Crystal record: YAlO3 (R-3)

YAlO3 was derived from GaAlO3 (R-3; itself made from Al2O3 by substitution) by replacing Ga by Y.

Quantum ESPRESSO relaxed the cell in PBEsol, with PseudoDojo 0.4.1 norm-conserving PBEsol pseudopotentials, cutoffs of 90 Ry for the orbitals and 360 Ry for the density, and Gaussian smearing of 0.02 eV. That geometry also served for the hybrid HSE06@PBE (GPAW) and mBJ (VASP). A copy was also relaxed with the machine-learned potential SevenNet-0.

Computing times, on virtual CPUs of a shared server
Method | k-points | One run
PBEsol (Quantum ESPRESSO) | 6×6×6 | 2.1 min on 8 CPUs
mBJ (VASP) | 6×6×6 | not given
HSE06@PBE (GPAW) | 4×4×4 | not given
SevenNet-0 | n/a | under 1 s on 1 CPU
One run is the wall time to compute the 10-atom cell from scratch, at fixed geometry with those k-points, plus any analysis of its bands, orbitals and charges, which differs between methods.

The HSE06@PBE k-mesh misses a band edge, which was reached by a step of 0.08 eV along the PBEsol bands.

The crystal is trigonal (R-3). Its primitive cell in fractional coordinates:
a, b, c = 5.635, 5.635, 5.635 Å; α, β, γ = 54.94°, 54.94°, 54.94°
O 0.3033 0.9399 0.53
O 0.47 0.6967 0.0601
O 0.53 0.3033 0.9399
O 0.9399 0.53 0.3033
O 0.0601 0.47 0.6967
O 0.6967 0.0601 0.47
Al 0.3444 0.3444 0.3444
Al 0.6556 0.6556 0.6556
Y 0.1317 0.1317 0.1317
Y 0.8683 0.8683 0.8683

Y has 6 O at 2.17 to 2.38 Å; Al has 6 O at 1.91 to 1.98 Å.

Band gap (eV): PBEsol gives 4.78, HSE06@PBE gives 6.64, mBJ gives 6.31
Formation energy (eV/atom): PBEsol gives −3.263, SevenNet-0 gives −3.201
Volume per atom (Å³): PBEsol gives 11.16, SevenNet-0 gives 11.60
Bulk modulus (GPa): SevenNet-0 gives 165

In PBEsol the valence edge is mainly O p; the conduction edge is mainly Y d and Y s.

At 0 K, SevenNet-0 finds no imaginary vibration in a supercell of 80 atoms.